Relaxed structures: MnZnTe2

In MnZnTe2, every Mn atom was replaced by Fe or Co. Each began in the structure of MnZnTe2, and the atoms and the lattice relaxed within its symmetry.

CoZnTe2 (P-4m2), held on the lattice of MnZnTe2, spin-polarized, relaxed in PBEsol:
{"group": "P-4m2", "cell": {"a": 4.281, "c": 6.19}, "sites": [["Co", "1a", 0, 0, 0], ["Te", "2g", 0, 0.5, 0.7673], ["Zn", "1c", 0.5, 0.5, 0.5]]}
